Computed properties of BaNi2GeSn (I4mm)

The starting structure is that of CeNi2Ge2 (I4/mmm), with half of the Ge replaced by Sn and Ce replaced by Ba in one ordered arrangement.

PBE: plane-wave DFT (GPAW), gave the structure
PET-OMat-S: machine-learned potential, relaxed for itself

Computing times, on virtual CPUs of a shared server
Method | k-points | One run
PBE (GPAW) | 8×8×8 | 3.1 min on 2 CPUs
r2SCAN (VASP) | 8×8×8 | not given
PET-OMat-S | n/a | under 1 s on 1 CPU
One run is the wall time to compute the 5-atom cell from scratch, at fixed geometry with those k-points, plus any analysis of its bands, orbitals and charges, which differs between methods.

A machine-learned potential finds that this structure, once disturbed, distorts and gains at least 20 meV per atom. The density of states is a broadened average over interpolated bands, and can be 20% or more from the value at the Fermi level itself. The properties listed below are for a state with no moment on Ni. The k-mesh alone can make changes of about 3% in the density of states, so its trend here is hardly resolved.

The crystal is tetragonal (I4mm). Its primitive cell in fractional coordinates:
a, b, c = 4.4, 4.4, 6.533 Å; α, β, γ = 109.68°, 109.68°, 90°
Ni 0.2401 0.7401 0.4801
Ni 0.7401 0.2401 0.4801
Ge 0.6628 0.6628 0.3256
Sn 0.3505 0.3505 0.701
Ba 0.0065 0.0065 0.013

Property | PBE | PET-OMat-S
Formation energy (eV/atom) | −0.406 | −0.405
Volume per atom (Å³) | 22.25 | 22.15
Density of states at E_F (states/eV per atom) | 0.67 | n/a

It has no band gap in PBE.

At 0 K, PET-OMat-S finds it unstable, with imaginary vibration at the zone centre (down to 51i cm⁻¹).